Relaxed structures: PdAu2F5

A uniaxial stress strained PdAu2F5 along [100]. Positive strain is tensile. Indices refer to the conventional cell of the ordered crystal (C2/m). The atoms and the rest of the lattice relaxed, so that the only stress is the imposed one.

PdAu2F5 (C2/m), relaxed in r2SCAN+D3(BJ) (VASP) (doubtful):
{"group": "C2/m", "cell": {"a": 6.591, "b": 10.341, "c": 4.199, "beta": 121.64}, "sites": [["Au", "4g", 0, 0.3658, 0], ["F", "2c", 0, 0, 0.5], ["F", "8j", 0.2447, 0.3645, 0.8301], ["Pd", "2a", 0, 0, 0]]}

PdAu2F5 (C2/m), relaxed in rev-vdW-DF2 (Quantum ESPRESSO):
{"group": "C2/m", "cell": {"a": 6.628, "b": 10.566, "c": 4.219, "beta": 119.78}, "sites": [["Au", "4g", 0, 0.3681, 0], ["F", "2c", 0, 0, 0.5], ["F", "8j", 0.247, 0.3655, 0.8339], ["Pd", "2a", 0, 0, 0]]}

PdAu2F5 (C2/m), -1% uniaxial strain along [100], relaxed in r2SCAN+D3(BJ) (VASP) (doubtful):
{"group": "C2/m", "cell": {"a": 6.526, "b": 10.397, "c": 4.207, "beta": 121.57}, "sites": [["Au", "4g", 0, 0.366, 0], ["F", "2c", 0, 0, 0.5], ["F", "8j", 0.2445, 0.3644, 0.8265], ["Pd", "2a", 0, 0, 0]]}

PdAu2F5 (C2/m), -1% uniaxial strain along [100], relaxed in rev-vdW-DF2 (Quantum ESPRESSO):
{"group": "C2/m", "cell": {"a": 6.563, "b": 10.616, "c": 4.229, "beta": 119.83}, "sites": [["Au", "4g", 0, 0.3682, 0], ["F", "2c", 0, 0, 0.5], ["F", "8j", 0.2466, 0.3654, 0.8301], ["Pd", "2a", 0, 0, 0]]}

PdAu2F5 (C2/m), +1% uniaxial strain along [100], relaxed in r2SCAN+D3(BJ) (VASP) (doubtful):
{"group": "C2/m", "cell": {"a": 6.656, "b": 10.286, "c": 4.192, "beta": 121.69}, "sites": [["Au", "4g", 0, 0.3656, 0], ["F", "2c", 0, 0, 0.5], ["F", "8j", 0.2449, 0.3647, 0.8332], ["Pd", "2a", 0, 0, 0]]}

PdAu2F5 (C2/m), +1% uniaxial strain along [100], relaxed in rev-vdW-DF2 (Quantum ESPRESSO):
{"group": "C2/m", "cell": {"a": 6.694, "b": 10.517, "c": 4.207, "beta": 119.67}, "sites": [["Au", "4g", 0, 0.368, 0], ["F", "2c", 0, 0, 0.5], ["F", "8j", 0.2474, 0.3656, 0.8376], ["Pd", "2a", 0, 0, 0]]}

PdAu2F5 (C2/m), +2% uniaxial strain along [100], relaxed in r2SCAN+D3(BJ) (VASP) (doubtful):
{"group": "C2/m", "cell": {"a": 6.72, "b": 10.232, "c": 4.184, "beta": 121.69}, "sites": [["Au", "4g", 0, 0.3654, 0], ["F", "2c", 0, 0, 0.5], ["F", "8j", 0.245, 0.3648, 0.8362], ["Pd", "2a", 0, 0, 0]]}

PdAu2F5 (C2/m), +2% uniaxial strain along [100], relaxed in rev-vdW-DF2 (Quantum ESPRESSO):
{"group": "C2/m", "cell": {"a": 6.759, "b": 10.473, "c": 4.194, "beta": 119.48}, "sites": [["Au", "4g", 0, 0.3679, 0], ["F", "2c", 0, 0, 0.5], ["F", "8j", 0.2478, 0.3658, 0.8412], ["Pd", "2a", 0, 0, 0]]}

PdAu2F5 (C2/m), +2% uniaxial strain along [100], other dimensions held, relaxed in r2SCAN+D3(BJ) (VASP) (doubtful):
{"group": "C2/m", "cell": {"a": 6.723, "b": 10.343, "c": 4.219, "beta": 122.08}, "sites": [["Au", "4g", 0, 0.3664, 0], ["F", "2c", 0, 0, 0.5], ["F", "8j", 0.2458, 0.3656, 0.8407], ["Pd", "2a", 0, 0, 0]]}

PdAu2F5 (C2/m), +2% uniaxial strain along [100], other dimensions held, relaxed in rev-vdW-DF2 (Quantum ESPRESSO):
{"group": "C2/m", "cell": {"a": 6.761, "b": 10.566, "c": 4.238, "beta": 120.24}, "sites": [["Au", "4g", 0, 0.3689, 0], ["F", "2c", 0, 0, 0.5], ["F", "8j", 0.2477, 0.3666, 0.8444], ["Pd", "2a", 0, 0, 0]]}
